Relaxed structures: ZnGaPS

Films of ZnGaPS with (11-20) faces were cut to different thicknesses. Each has the bulk's composition, and bare surfaces. Indices refer to the conventional cell of the ordered crystal (R3m). The in-plane lattice was held at the bulk's, and all atoms relaxed.

The (11-20) surface of ZnGaPS (R3m), 3.8 Å film, relaxed in PBEsol (VASP):
8
Lattice="6.6254 0.0002 0 -2.2006 6.2365 0 0 0 14.9093" pbc="T T F"
P 0.989 4.013 6.235
S 5.308 0.896 6.414
Zn -0.894 3.044 7.126
Ga 1.24 6.078 7.201
Ga 2.341 2.96 7.708
Zn -1.994 6.163 7.783
S 4.208 4.015 8.495
P 2.089 0.895 8.675

The (11-20) surface of ZnGaPS (R3m), 5.7 Å film, relaxed in PBEsol (VASP):
12
Lattice="6.6254 0.0002 0 -2.2006 6.2365 0 0 0 16.8185" pbc="T T F"
P 1.204 3.859 6.258
S 5.4 0.82 6.419
Zn -0.86 3.051 6.871
Ga 1.214 6.057 6.862
Zn 6.465 0.103 8.409
P 2.043 0.906 8.409
Ga 2.035 3.285 8.409
S 4.298 3.992 8.409
Zn -0.86 3.051 9.948
Ga 1.214 6.057 9.957
S 5.4 0.82 10.399
P 1.204 3.859 10.561

The (11-20) surface of ZnGaPS (R3m), 7.6 Å film, relaxed in PBEsol (VASP):
16
Lattice="6.6254 0.0002 0 -2.2006 6.2365 0 0 0 18.7278" pbc="T T F"
P 1.178 3.87 6.218
S 5.429 0.81 6.42
Zn -0.837 3.029 6.945
Ga 1.274 6.026 6.96
Zn 6.55 0.071 8.318
Ga 2.09 3.202 8.265
S 4.311 3.961 8.447
P 2.117 0.859 8.472
S 5.411 0.843 10.281
P 1.016 3.977 10.256
Zn 5.449 3.189 10.409
Ga 3.191 0.084 10.463
Ga 2.374 2.908 11.767
Zn -1.937 6.147 11.783
S 4.329 3.928 12.308
P 2.279 0.752 12.51
